Relaxed structures: HfTiNi2Cu2In2

The In and Hf atoms of HfTiNi2Cu2In2 were arranged in different patterns on the sites that they share. All patterns used one cell of 16 atoms with 6 of these sites, and the atoms and the lattice relaxed.

HfTiNi2Cu2In2 (P-4m2), P-4m2 order with 100% unlike pairs, relaxed in r2SCAN (VASP):
{"group": "P-4m2", "cell": {"a": 4.389, "c": 6.213}, "sites": [["Cu", "2g", 0, 0.5, 0.2602], ["Hf", "1a", 0, 0, 0], ["In", "1b", 0.5, 0.5, 0], ["In", "1d", 0, 0, 0.5], ["Ni", "2g", 0, 0.5, 0.7422], ["Ti", "1c", 0.5, 0.5, 0.5]]}

HfTiNi2Cu2In2 (P-4m2), P-4m2 order with 100% unlike pairs, relaxed in PBEsol (VASP):
{"group": "P-4m2", "cell": {"a": 4.364, "c": 6.177}, "sites": [["Cu", "2g", 0, 0.5, 0.2602], ["Hf", "1a", 0, 0, 0], ["In", "1b", 0.5, 0.5, 0], ["In", "1d", 0, 0, 0.5], ["Ni", "2g", 0, 0.5, 0.7421], ["Ti", "1c", 0.5, 0.5, 0.5]]}

HfTiNi2Cu2In2 (P-4m2), P-4m2 order with 67% unlike pairs, relaxed in r2SCAN (VASP):
{"group": "P-4m2", "cell": {"a": 4.297, "c": 6.657}, "sites": [["Cu", "2g", 0, 0.5, 0.2611], ["Hf", "1b", 0.5, 0.5, 0], ["In", "1a", 0, 0, 0], ["In", "1d", 0, 0, 0.5], ["Ni", "2g", 0, 0.5, 0.7417], ["Ti", "1c", 0.5, 0.5, 0.5]]}

HfTiNi2Cu2In2 (P-4m2), P-4m2 order with 67% unlike pairs, relaxed in PBEsol (VASP):
{"group": "P-4m2", "cell": {"a": 4.266, "c": 6.639}, "sites": [["Cu", "2g", 0, 0.5, 0.2609], ["Hf", "1b", 0.5, 0.5, 0], ["In", "1a", 0, 0, 0], ["In", "1d", 0, 0, 0.5], ["Ni", "2g", 0, 0.5, 0.7419], ["Ti", "1c", 0.5, 0.5, 0.5]]}

HfTiNi2Cu2In2 (I-4), relaxed in PBEsol (VASP):
{"group": "I-4", "cell": {"a": 6.276, "c": 12.474}, "sites": [["Cu", "8g", 0.2361, 0.2396, 0.6341], ["Hf", "2b", 0, 0, 0.5], ["Hf", "2c", 0, 0.5, 0.25], ["In", "2a", 0, 0, 0], ["In", "2d", 0, 0.5, 0.75], ["In", "4f", 0, 0.5, 0.0005], ["Ni", "8g", 0.2183, 0.2308, 0.3579], ["Ti", "4e", 0, 0, 0.2445]]}

HfTiNi2Cu2In2 (P-4m2), P-4m2 order with 33% unlike pairs, relaxed in r2SCAN (VASP):
{"group": "P-4m2", "cell": {"a": 4.499, "c": 6.148}, "sites": [["Cu", "2g", 0, 0.5, 0.2628], ["Hf", "1d", 0, 0, 0.5], ["In", "1a", 0, 0, 0], ["In", "1b", 0.5, 0.5, 0], ["Ni", "2g", 0, 0.5, 0.7064], ["Ti", "1c", 0.5, 0.5, 0.5]]}

HfTiNi2Cu2In2 (P-4m2), P-4m2 order with 33% unlike pairs, relaxed in PBEsol (VASP):
{"group": "P-4m2", "cell": {"a": 4.479, "c": 6.099}, "sites": [["Cu", "2g", 0, 0.5, 0.2629], ["Hf", "1d", 0, 0, 0.5], ["In", "1a", 0, 0, 0], ["In", "1b", 0.5, 0.5, 0], ["Ni", "2g", 0, 0.5, 0.7067], ["Ti", "1c", 0.5, 0.5, 0.5]]}
